Relaxed structures: Ga2Al4As5Sb

In Ga2Al4As5Sb, one As atom in 15 (site 2 of 5) was replaced by Si, S or Ge. All runs used one cell of 36 atoms, in which the atoms and the lattice relaxed.

Ga2Al4As5Sb (Cm), relaxed in r2SCAN (VASP):
{"group": "Cm", "cell": {"a": 13.493, "b": 4.074, "c": 11.511, "beta": 115.19}, "sites": [["Al", "2a", 0.0011, 0, 0.0152], ["Al", "2a", 0.1654, 0.5, 0.3344], ["Al", "2a", 0.1773, 0.5, 0.8302], ["Al", "2a", 0.4987, 0.5, 0.4977], ["As", "2a", 0.1671, 0, 0.7029], ["As", "2a", 0.168, 0, 0.2155], ["As", "2a", 0.3318, 0.5, 0.5355], ["As", "2a", 0.3326, 0.5, 0.0464], ["As", "2a", 0.4991, 0, 0.3749], ["Ga", "2a", 0.3275, 0, 0.6544], ["Ga", "2a", 0.3307, 0, 0.1689], ["Sb", "2a", 0.0008, 0.5, 0.8741]]}

Ga2Al4As5Sb (Cm), relaxed in PBEsol (GPAW):
{"group": "Cm", "cell": {"a": 13.5, "b": 4.078, "c": 11.517, "beta": 115.17}, "sites": [["Al", "2a", 0.0012, 0, 0.0144], ["Al", "2a", 0.1653, 0.5, 0.3342], ["Al", "2a", 0.1769, 0.5, 0.8304], ["Al", "2a", 0.4988, 0.5, 0.4978], ["As", "2a", 0.1667, 0, 0.7032], ["As", "2a", 0.168, 0, 0.2154], ["As", "2a", 0.3318, 0.5, 0.5355], ["As", "2a", 0.3326, 0.5, 0.0461], ["As", "2a", 0.4993, 0, 0.3751], ["Ga", "2a", 0.3276, 0, 0.6549], ["Ga", "2a", 0.3311, 0, 0.1689], ["Sb", "2a", 0.0007, 0.5, 0.874]]}

Si substituting for As (site 2 of 5) in Ga2Al4As5Sb (Cm), 1 in 15, relaxed in r2SCAN (VASP):
36
Lattice="6.7779 -6.0514 -0.0157 6.7779 6.0514 -0.0157 -4.9536 0 10.4746" pbc="T T T"
Al 6.709 -2.031 0.184
Al 6.709 2.031 0.184
Al -0.082 0 0.259
As 11.042 0 0.447
As 4.295 -2.008 0.475
As 4.295 2.008 0.475
Ga 10.429 -2.024 1.75
Ga 10.429 2.024 1.75
Ga 3.573 0 1.786
As 8 -2.015 2.243
As 8 2.015 2.243
Si 1.236 0 2.259
Al 0.579 -1.983 3.475
Al 7.359 0 3.487
Al 0.579 1.983 3.475
As 4.907 -4.025 3.911
As 4.925 0 3.899
As 4.907 4.025 3.911
Al 4.283 -2.008 5.191
Al 11.07 0 5.173
Al 4.283 2.008 5.191
As 1.843 -2.022 5.591
As 8.63 0 5.582
As 1.843 2.022 5.591
Ga 7.962 -2.02 6.821
Ga 1.183 0 6.821
Ga 7.962 2.02 6.821
As 5.562 -2.019 7.332
As -1.212 0 7.345
As 5.562 2.019 7.332
Al -1.686 -2.014 8.698
Al 5.073 0 8.67
Al -1.686 2.014 8.698
Sb 2.478 -4.056 9.113
Sb 2.465 0 9.111
Sb 2.478 4.056 9.113

Si substituting for As (site 2 of 5) in Ga2Al4As5Sb (Cm), 1 in 15, relaxed in PBEsol (GPAW):
36
Lattice="6.7845 -6.054 -0.0162 6.7845 6.054 -0.0162 -4.9591 0 10.4813" pbc="T T T"
Al 6.722 -2.035 0.174
Al 6.722 2.035 0.174
Al -0.079 0 0.257
As 11.052 0 0.441
As 4.303 -2.009 0.472
As 4.303 2.009 0.472
Ga 10.438 -2.025 1.747
Ga 10.438 2.025 1.747
Ga 3.581 0 1.781
As 8.008 -2.018 2.244
As 8.008 2.018 2.244
Si 1.234 0 2.263
Al 0.576 -1.983 3.479
Al 7.365 0 3.489
Al 0.576 1.983 3.479
As 4.913 -4.025 3.913
As 4.929 0 3.898
As 4.913 4.025 3.913
Al 4.286 -2.007 5.195
Al 11.082 0 5.175
Al 4.286 2.007 5.195
As 1.845 -2.023 5.594
As 8.642 0 5.584
As 1.845 2.023 5.594
Ga 7.974 -2.019 6.834
Ga 1.183 0 6.834
Ga 7.974 2.019 6.834
As 5.562 -2.02 7.336
As 5.562 2.02 7.336
As -1.22 0 7.351
Al -1.694 -2.016 8.706
Al 5.068 0 8.674
Al -1.694 2.016 8.706
Sb 2.483 -4.062 9.122
Sb 2.465 0 9.118
Sb 2.483 4.062 9.122

S substituting for As (site 2 of 5) in Ga2Al4As5Sb (Cm), 1 in 15, relaxed in r2SCAN (VASP):
36
Lattice="6.7281 -6.1337 0.0114 6.7281 6.1337 0.0114 -4.8755 0 10.3811" pbc="T T T"
Al 6.656 -2.035 0.169
Al -0.052 0 0.192
Al 6.656 2.035 0.169
As 4.218 -2.061 0.487
As 10.983 0 0.519
As 4.218 2.061 0.487
Ga 3.743 0 1.743
Ga 10.351 -2.036 1.776
Ga 10.351 2.036 1.776
As 7.928 -2.062 2.251
S 1.17 0 2.251
As 7.928 2.062 2.251
Al 7.32 -4.101 3.475
Al 7.321 0 3.483
Al 7.32 4.101 3.475
As 4.892 -4.108 3.898
As 4.878 0 3.928
As 4.892 4.108 3.898
Al 4.3 -2.06 5.179
Al 11.008 0 5.2
Al 4.3 2.06 5.179
As 1.859 -2.03 5.547
As 1.859 2.03 5.547
As 8.572 0 5.577
Ga 7.942 -2.043 6.8
Ga 1.226 0 6.797
Ga 7.942 2.043 6.8
As 5.546 -2.045 7.316
As -1.176 0 7.304
As 5.546 2.045 7.316
Al -1.667 -2.044 8.607
Al 5.089 0 8.632
Al -1.667 2.044 8.607
Sb 2.469 -4.092 9.107
Sb 2.489 0 9.088
Sb 2.469 4.092 9.107

S substituting for As (site 2 of 5) in Ga2Al4As5Sb (Cm), 1 in 15, relaxed in PBEsol (GPAW):
36
Lattice="6.7225 -6.1403 0.012 6.7225 6.1403 0.012 -4.8705 0 10.3865" pbc="T T T"
Al 6.649 -2.031 0.164
Al -0.036 0 0.183
Al 6.649 2.031 0.164
As 4.209 -2.06 0.487
As 10.984 0 0.52
As 4.209 2.06 0.487
Ga 3.712 0 1.747
Ga 10.347 -2.037 1.778
Ga 10.347 2.037 1.778
S 1.194 0 2.248
As 7.921 -2.061 2.251
As 7.921 2.061 2.251
Al 7.322 -4.107 3.473
Al 7.307 0 3.48
Al 7.322 4.107 3.473
As 4.894 -4.117 3.901
As 4.865 0 3.929
As 4.894 4.117 3.901
Al 4.302 -2.065 5.18
Al 10.999 0 5.205
Al 4.302 2.065 5.18
As 1.863 -2.034 5.554
As 8.562 0 5.579
As 1.863 2.034 5.554
Ga 7.935 -2.046 6.809
Ga 1.228 0 6.808
Ga 7.935 2.046 6.809
As 5.534 -2.047 7.325
As -1.183 0 7.313
As 5.534 2.047 7.325
Al -1.674 -2.047 8.614
Al 5.088 0 8.642
Al -1.674 2.047 8.614
Sb 2.464 -4.09 9.112
Sb 2.493 0 9.093
Sb 2.464 4.09 9.112

Ge substituting for As (site 2 of 5) in Ga2Al4As5Sb (Cm), 1 in 15, relaxed in r2SCAN (VASP):
36
Lattice="6.7804 -6.0555 -0.0154 6.7804 6.0555 -0.0154 -4.9548 0 10.4773" pbc="T T T"
Al 6.714 -2.033 0.182
Al -0.091 0 0.242
Al 6.714 2.033 0.182
As 11.04 0 0.446
As 4.301 -2.013 0.474
As 4.301 2.013 0.474
Ga 10.433 -2.026 1.75
Ga 3.594 0 1.784
Ga 10.433 2.026 1.75
As 8.004 -2.014 2.242
As 8.004 2.014 2.242
Ge 1.228 0 2.262
Al 7.355 -4.056 3.47
Al 7.365 0 3.49
Al 7.355 4.056 3.47
As 4.906 -4.026 3.914
As 4.931 0 3.905
As 4.906 4.026 3.914
Al 4.284 -2.009 5.194
Al 11.075 0 5.176
Al 4.284 2.009 5.194
As 1.843 -2.024 5.596
As 8.635 0 5.584
As 1.843 2.024 5.596
Ga 7.966 -2.02 6.823
Ga 1.18 0 6.821
Ga 7.966 2.02 6.823
As 5.566 -2.02 7.334
As -1.212 0 7.348
As 5.566 2.02 7.334
Al -1.683 -2.016 8.7
Al 5.072 0 8.671
Al -1.683 2.016 8.7
Sb 2.482 -4.056 9.114
Sb 2.463 0 9.112
Sb 2.482 4.056 9.114

Ge substituting for As (site 2 of 5) in Ga2Al4As5Sb (Cm), 1 in 15, relaxed in PBEsol (GPAW):
36
Lattice="6.7888 -6.099 -0.0065 6.7888 6.099 -0.0065 -4.9473 0 10.4153" pbc="T T T"
Al 6.735 -2.046 0.159
Al -0.097 0 0.21
Al 6.735 2.046 0.159
As 4.315 -2.029 0.477
As 11.05 0 0.461
As 4.315 2.029 0.477
Ga 10.447 -2.044 1.749
Ga 10.447 2.044 1.749
Ga 3.612 0 1.767
As 8.016 -2.026 2.238
As 8.016 2.026 2.238
Ge 1.243 0 2.256
Al 7.359 -4.07 3.452
Al 7.383 0 3.477
Al 7.359 4.07 3.452
As 4.916 -4.055 3.905
As 4.947 0 3.892
As 4.916 4.055 3.905
Al 4.296 -2.021 5.171
Al 11.1 0 5.166
Al 4.296 2.021 5.171
As 1.854 -2.033 5.569
As 8.659 0 5.571
As 1.854 2.033 5.569
Ga 7.99 -2.031 6.81
Ga 1.192 0 6.802
Ga 7.99 2.031 6.81
As 5.578 -2.035 7.31
As -1.21 0 7.315
As 5.578 2.035 7.31
Al 5.07 0 8.629
Al -1.688 -2.028 8.655
Al -1.688 2.028 8.655
Sb 2.497 -4.088 9.09
Sb 2.474 0 9.079
Sb 2.497 4.088 9.09
